Trigonal Co3CuAg4 from first principles

This crystal was modelled from Co3CuIn4 (P3m1; itself made from In by substitution) by replacing In by Ag.

Our DFT code relaxed the cell in r2SCAN+rVV10, with our DFT code's soft PAW datasets, plane waves to 500 eV, Gaussian smearing of 0.1 eV. That geometry also served for the hybrid HSE06 (our DFT code) and the hybrid HISS (our DFT code). A copy was also relaxed with rVV10 (our DFT code).

Computing times, on virtual CPUs of a shared AMD EPYC server
Method | k-points | One run
r2SCAN+rVV10 (our DFT code) | 16×16×2 | 2.3 min on 2 CPUs
rVV10 (our DFT code) | 16×16×2 | 2.5 min on 1 CPU
r2SCAN+rVV10 (our DFT code, second run) | 16×16×2 | 2.2 min on 1 CPU
MS-B86bl (VASP) | 16×16×2 | not given
HSE06 (our DFT code) | 13×13×2 | 1.7 min on 12 CPUs
HISS (our DFT code) | 13×13×2 | 1.7 min on 12 CPUs
PBEsol+DMFT (w2dynamics) | 14×14×2 | not given
One run is the wall time to compute the 8-atom cell from scratch, at fixed geometry with those k-points, plus any analysis of its bands, orbitals and charges, which differs between methods. DMFT's k-points and times are for primitive cells, which can have fewer atoms, and one run covers its bands and all the iterations of its loop.

r2SCAN+rVV10 tends to overstate a metal's moments. HSE06 tends to make a metal's bands too wide and its moments too large, so a GGA is often nearer to measurement. HISS tends to make a metal's bands too wide and its moments too large, so a GGA is often nearer to measurement. HISS is a doubly range-separated hybrid on PBE, with exact exchange only at middle range. The density of states is a broadened average over interpolated bands, and can be 20% or more from the value at the Fermi level itself. The spins were started parallel, and another order may lie lower.

The crystal is trigonal (P3m1). Its primitive cell in POSCAR format:
Co3CuAg4
1.0
2.7101 0 0
-1.355 2.347 0
0 0 17.7544
Co Cu Ag
3 1 4
Direct
0.6667 0.3333 0.391
0 0 0.7558
0.6667 0.3333 0.8551
0 0 0.5014
0 0 0.9828
0.3333 0.6667 0.1232
0 0 0.2638
0.3333 0.6667 0.6269

In r2SCAN+rVV10 it is unstable against its elements.

Method | Formation energy (eV/atom) | Spin moment per atom (μB) | Volume per atom (Å³) | Density of states at E_F (states/eV per atom)
r2SCAN+rVV10 | 0.262 | 0.73 | 14.12 | 0.55
HSE06 | n/a | 0.77 | n/a | 0.28
rVV10 | 0.257 | 0.62 | 14.88 | 0.67
HISS | n/a | 0.77 | n/a | 0.23

It has no band gap in r2SCAN+rVV10, and the states at the Fermi level are mainly Co d. It has none in HSE06 or HISS either. Dynamical mean-field theory (PBEsol+DMFT in w2dynamics; U = 7.3 eV and J = 0.88 eV on Co d) describes the paramagnet at 600 K. Such results depend on U and J. The paramagnet is a metal whose quasiparticles are damped, so its mass enhancement is rough. It has a mass enhancement of 3.3 and unscreened d moments of up to 1.5 μB.